V2B2C (Cmcm)

The starting structure is that of Cr2B3 (Cmcm), with Cr replaced by V, and the B on one of its sites replaced by C.

VASP relaxed the atoms and the lattice in PBE, with PBE PAW potentials (B, C, V_pv), a 520 eV cutoff, Gaussian smearing of 0.1 eV and 8×9×8 k-points along the computed cell's own vectors. The spins are collinear and spin–orbit coupling is left out, so no moment has an orbital part. An atom's moment is the part within a sphere round it, so the atoms' moments needn't add up to the cell's.

Computing times, on virtual CPUs of a shared Intel Xeon server
Method | k-points | Work | Runs | Total CPU time
PBE (VASP) | 8×9×8 | 1 cell of 10 atoms, relaxed | 6 | 77 min
A total includes any relaxation, mostly from another method's geometry, and further runs for band edges, spin states, other properties or references, whose cells and meshes can differ.

A machine-learned potential finds that the relaxed structure, once disturbed, distorts and gains about 137 meV per atom or more. The PBE formation energy is against the pure elements, each relaxed by the same method, and has no fitted corrections. In a test on known compounds, such values lay typically 0.05 eV per atom from measured enthalpies, and over 0.18 in one case of ten. It doesn't show whether the crystal is stable against other compounds.

The crystal is orthorhombic (Cmcm). Its 10-atom cell in extended XYZ format, in Å:
10
Lattice="3.1441 0 0 0 0 2.9501 1.572 -8.8378 0" pbc="T T T"
B 3.144 -2.003 2.213
B 1.572 -6.835 0.738
B 1.572 -5.873 2.213
B 3.144 -2.964 0.738
C 3.144 -0.392 2.213
C 1.572 -8.446 0.738
V 3.144 -7.635 2.213
V 1.572 -1.203 0.738
V 1.572 -3.577 2.213
V 3.144 -5.261 0.738

Spin moments in μB, in the same order of atoms:
PBE: 0.00 0.00 0.00 0.00 0.00 0.00 0.00 0.00 0.00 0.00

Property | Method and value
Net spin moment of the 10-atom cell | PBE gives 0.00 μB
Formation energy | PBE gives −0.295 eV/atom
Volume | PBE gives 8.20 Å³ per atom

In PBE the state given has no atom with a moment of 0.1 μB or more, and no gap or one of under 0.1 eV. Its spins started with sizes of 2.5 μB on V. The crystal was first relaxed from a start with parallel spins, and two other patterns of signs were then tried at that geometry. Both ended with much the same moments as the first. An order that wasn't tried may lie lower. The relaxation kept the symmetry of the atoms and their starting spins. Any distortions of under 0.02 Å were then averaged out.